Relaxed structures: ScFe5

Shear strain was applied to ScFe5 between [1-100] and [11-20]. The strain is the decrease of the right angle between them, in hundredths of a radian. Only the atoms relaxed in the strained cells.

ScFe5 (P6/mmm), spin-polarized, relaxed in r2SCAN (VASP) (doubtful):
{"group": "P6/mmm", "cell": {"a": 4.933, "c": 3.974}, "sites": [["Fe", "2c", "1/3", "2/3", 0], ["Fe", "3g", 0, 0.5, 0.5], ["Sc", "1a", 0, 0, 0]]}

ScFe5 (P6/mmm), spin-polarized, relaxed in PBEsol (GPAW):
{"group": "P6/mmm", "cell": {"a": 4.761, "c": 3.913}, "sites": [["Fe", "2c", "1/3", "2/3", 0], ["Fe", "3g", 0, 0.5, 0.5], ["Sc", "1a", 0, 0, 0]]}

ScFe5 (P6/mmm), +1.5% shear strain between [1-100] and [11-20], spin-polarized, relaxed in r2SCAN (VASP):
{"group": "P2/m", "cell": {"a": 4.901, "b": 3.974, "c": 4.933, "beta": 119.35}, "sites": [["Fe", "1e", 0.5, 0.5, 0], ["Fe", "1f", 0, 0.5, 0.5], ["Fe", "1h", 0.5, 0.5, 0.5], ["Fe", "2m", 0.3333, 0, 0.6666], ["Sc", "1a", 0, 0, 0]]}

ScFe5 (P6/mmm), +1.5% shear strain between [1-100] and [11-20], spin-polarized, relaxed in PBEsol (GPAW):
{"group": "P2/m", "cell": {"a": 4.729, "b": 3.913, "c": 4.76, "beta": 119.35}, "sites": [["Fe", "1e", 0.5, 0.5, 0], ["Fe", "1f", 0, 0.5, 0.5], ["Fe", "1h", 0.5, 0.5, 0.5], ["Fe", "2m", 0.3333, 0, 0.6667], ["Sc", "1a", 0, 0, 0]]}

ScFe5 (P6/mmm), +3% shear strain between [1-100] and [11-20], spin-polarized, relaxed in r2SCAN (VASP):
{"group": "P2/m", "cell": {"a": 4.869, "b": 3.974, "c": 4.933, "beta": 118.71}, "sites": [["Fe", "1e", 0.5, 0.5, 0], ["Fe", "1f", 0, 0.5, 0.5], ["Fe", "1h", 0.5, 0.5, 0.5], ["Fe", "2m", 0.3331, 0, 0.6664], ["Sc", "1a", 0, 0, 0]]}

ScFe5 (P6/mmm), +3% shear strain between [1-100] and [11-20], spin-polarized, relaxed in PBEsol (GPAW):
{"group": "P2/m", "cell": {"a": 4.698, "b": 3.913, "c": 4.76, "beta": 118.71}, "sites": [["Fe", "1e", 0.5, 0.5, 0], ["Fe", "1f", 0, 0.5, 0.5], ["Fe", "1h", 0.5, 0.5, 0.5], ["Fe", "2m", 0.3333, 0, 0.6668], ["Sc", "1a", 0, 0, 0]]}

ScFe5 (P6/mmm), +4.5% shear strain between [1-100] and [11-20], spin-polarized, relaxed in r2SCAN (VASP) (doubtful):
{"group": "P2/m", "cell": {"a": 4.837, "b": 3.974, "c": 4.934, "beta": 118.05}, "sites": [["Fe", "1e", 0.5, 0.5, 0], ["Fe", "1f", 0, 0.5, 0.5], ["Fe", "1h", 0.5, 0.5, 0.5], ["Fe", "2m", 0.3329, 0, 0.6663], ["Sc", "1a", 0, 0, 0]]}

ScFe5 (P6/mmm), +4.5% shear strain between [1-100] and [11-20], spin-polarized, relaxed in PBEsol (GPAW):
{"group": "P2/m", "cell": {"a": 4.667, "b": 3.913, "c": 4.761, "beta": 118.05}, "sites": [["Fe", "1e", 0.5, 0.5, 0], ["Fe", "1f", 0, 0.5, 0.5], ["Fe", "1h", 0.5, 0.5, 0.5], ["Fe", "2m", 0.3332, 0, 0.6668], ["Sc", "1a", 0, 0, 0]]}
